Computed properties of Co2TaSi2 (I4/mmm)

Co2TaSi2 was built from Co2HfSi2 (I4/mmm) by replacing Hf by Ta.

How was it computed?
Structure relaxed by r2SCAN in our DFT code. Also run on that structure: RPA@r2SCAN (VASP). Relaxed separately: the hybrid HSE06 (our DFT code) and PBEsol (our DFT code).

Computing times, on virtual CPUs of a shared AMD EPYC server
Method | k-points | One run
r2SCAN (our DFT code) | 11×11×11 | 36 s on 1 CPU
r2SCAN (VASP) | 11×11×11 | not given
PBEsol (our DFT code) | 11×11×11 | 27 s on 1 CPU
MS2 (GPAW) | 11×11×11 | not given
HSE06 (our DFT code) | 9×9×9 | 28 s on 4 CPUs
HSE12s (our DFT code) | 9×9×9 | 32 s on 4 CPUs
RPA@r2SCAN (VASP) | n/a | not given
PBEsol+DMFT (w2dynamics) | 16×16×16 | not given
One run is the wall time to compute the 5-atom cell from scratch, at fixed geometry with those k-points, plus any analysis of its bands, orbitals and charges, which differs between methods. The RPA's time for a cell covers about twenty starts of its program, on the primitive cell and several k-meshes, which count as one run. DMFT's k-points and times are for primitive cells, which can have fewer atoms, and one run covers its bands and all the iterations of its loop.

The properties listed below are for a state with no moment on Co. The RPA's numerical error is about 5 meV per atom in a crystal with a clear gap and 15 in one without, or at times three times that, so it doesn't resolve smaller differences. Its formation energies count from magnetic elements whose own energies can be 0.1 to 0.2 eV per atom off. HSE06 tends to make a metal's bands too wide and its moments too large, so a GGA is often nearer to measurement. The density of states is a broadened average over interpolated bands, and can be 20% or more from the value at the Fermi level itself.

Where are the atoms?
The crystal is tetragonal (I4/mmm). Its primitive cell in fractional coordinates:
a, b, c = 3.589, 3.589, 5.457 Å; α, β, γ = 109.2°, 70.8°, 90°
Si 0.3814 0.6186 0.2373
Si 0.6186 0.3814 0.7627
Co 0.75 0.75 0.5
Co 0.25 0.25 0.5
Ta 0 0 0

What is known of its stability?
At 0 K, r2SCAN finds no imaginary vibration at the zone centre.

What does the calculation predict?
Property | r2SCAN | HSE06 | PBEsol | RPA@r2SCAN
Formation energy (eV/atom) | −0.431 | −0.354 | −0.572 | −0.360
Volume per atom (Å³) | 12.45 | 12.31 | 12.39 | n/a
Bulk modulus (GPa) | n/a | 242 | 233 | n/a
Density of states at E_F (states/eV per atom) | 0.41 | 0.31 | 0.47 | n/a
Shear modulus (GPa) | n/a | 135 | 117 | n/a
Debye temperature from elasticity (K) | n/a | 538 | 504 | n/a

It has no band gap in r2SCAN, and the states at the Fermi level are mainly Co d and Ta d. It has none in HSE06 or HSE12s either. Dynamical mean-field theory (PBEsol+DMFT in w2dynamics; U = 7.3 eV and J = 0.88 eV on Co d) describes the paramagnet at 600 K. Such results depend on U and J. The paramagnet is a Fermi liquid. It has a mass enhancement of 1.2 and no large unscreened d moment.